Relaxed structures: HgZnSTe

In HgZnSTe, one Hg atom in 7 was replaced by Li, Al or In. All runs used one cell of 28 atoms, in which the atoms and the lattice relaxed.

Li substituting for Hg in HgZnSTe (R3m), 1 in 7, relaxed in r2SCAN (VASP):
{"group": "R3", "cell": {"a": 11.17, "c": 20.794}, "sites": [["Hg", "9b", 0.0555, 0.2444, 0.66], ["Hg", "9b", 0.1374, 0.7151, 0.9933], ["Li", "3a", 0, 0, 0.9867], ["S", "3a", 0, 0, 0.6201], ["S", "9b", 0.0479, 0.238, 0.2864], ["S", "9b", 0.1493, 0.712, 0.6196], ["Te", "3a", 0, 0, 0.1226], ["Te", "9b", 0.0476, 0.2389, 0.7957], ["Te", "9b", 0.1437, 0.7161, 0.1292], ["Zn", "3a", 0, 0, 0.5097], ["Zn", "9b", 0.0456, 0.2301, 0.1761], ["Zn", "9b", 0.1416, 0.7143, 0.51]]}

Li substituting for Hg in HgZnSTe (R3m), 1 in 7, relaxed in PBE (VASP):
{"group": "R3", "cell": {"a": 11.289, "c": 21.024}, "sites": [["Hg", "9b", 0.0485, 0.8044, 0.6733], ["Hg", "9b", 0.1443, 0.4225, 0.0068], ["Li", "3a", 0, 0, 0.0143], ["S", "3a", 0, 0, 0.3799], ["S", "9b", 0.0454, 0.8158, 0.0469], ["S", "9b", 0.1432, 0.4286, 0.3802], ["Te", "3a", 0, 0, 0.8777], ["Te", "9b", 0.0496, 0.8103, 0.5375], ["Te", "9b", 0.1423, 0.4278, 0.871], ["Zn", "3a", 0, 0, 0.4903], ["Zn", "9b", 0.0477, 0.8083, 0.1564], ["Zn", "9b", 0.149, 0.4372, 0.4905]]}

Al substituting for Hg in HgZnSTe (R3m), 1 in 7, relaxed in r2SCAN (VASP):
{"group": "R3", "cell": {"a": 11.307, "c": 20.541}, "sites": [["Al", "3a", 0, 0, 0.0127], ["Hg", "9b", 0.0526, 0.8136, 0.6705], ["Hg", "9b", 0.1362, 0.4297, 0.0082], ["S", "3a", 0, 0, 0.3799], ["S", "9b", 0.0432, 0.8307, 0.0432], ["S", "9b", 0.1496, 0.4327, 0.3828], ["Te", "3a", 0, 0, 0.8811], ["Te", "9b", 0.0424, 0.804, 0.5335], ["Te", "9b", 0.1418, 0.4266, 0.8709], ["Zn", "3a", 0, 0, 0.4922], ["Zn", "9b", 0.0465, 0.8163, 0.1571], ["Zn", "9b", 0.1458, 0.4305, 0.4953]]}

Al substituting for Hg in HgZnSTe (R3m), 1 in 7, relaxed in PBE (VASP):
{"group": "R3", "cell": {"a": 11.425, "c": 20.792}, "sites": [["Al", "3a", 0, 0, 0.9866], ["Hg", "9b", 0.0388, 0.2364, 0.6593], ["Hg", "9b", 0.1481, 0.7203, 0.9961], ["S", "3a", 0, 0, 0.6202], ["S", "9b", 0.051, 0.2345, 0.2837], ["S", "9b", 0.1639, 0.71, 0.6234], ["Te", "3a", 0, 0, 0.1182], ["Te", "9b", 0.0486, 0.2403, 0.796], ["Te", "9b", 0.1374, 0.7089, 0.1327], ["Zn", "3a", 0, 0, 0.5082], ["Zn", "9b", 0.0494, 0.2361, 0.1713], ["Zn", "9b", 0.1497, 0.7133, 0.5097]]}

In substituting for Hg in HgZnSTe (R3m), 1 in 7, relaxed in r2SCAN (VASP):
{"group": "R3", "cell": {"a": 11.37, "c": 20.652}, "sites": [["Hg", "9b", 0.0486, 0.8136, 0.6722], ["Hg", "9b", 0.1396, 0.4324, 0.0071], ["In", "3a", 0, 0, 0.0102], ["S", "3a", 0, 0, 0.3806], ["S", "9b", 0.0471, 0.8148, 0.0457], ["S", "9b", 0.1454, 0.4302, 0.3817], ["Te", "3a", 0, 0, 0.8724], ["Te", "9b", 0.0457, 0.8078, 0.5354], ["Te", "9b", 0.1432, 0.4285, 0.8702], ["Zn", "3a", 0, 0, 0.4925], ["Zn", "9b", 0.0478, 0.8117, 0.1589], ["Zn", "9b", 0.1413, 0.4266, 0.4935]]}

In substituting for Hg in HgZnSTe (R3m), 1 in 7, relaxed in PBE (VASP):
{"group": "R3", "cell": {"a": 11.488, "c": 20.911}, "sites": [["Hg", "9b", 0.0404, 0.2343, 0.66], ["Hg", "9b", 0.1474, 0.716, 0.9945], ["In", "3a", 0, 0, 0.9895], ["S", "3a", 0, 0, 0.6195], ["S", "9b", 0.049, 0.2367, 0.2849], ["S", "9b", 0.1477, 0.7138, 0.6207], ["Te", "3a", 0, 0, 0.1274], ["Te", "9b", 0.0479, 0.2386, 0.7964], ["Te", "9b", 0.141, 0.712, 0.1309], ["Zn", "3a", 0, 0, 0.5079], ["Zn", "9b", 0.0491, 0.2401, 0.1733], ["Zn", "9b", 0.1451, 0.714, 0.5077]]}
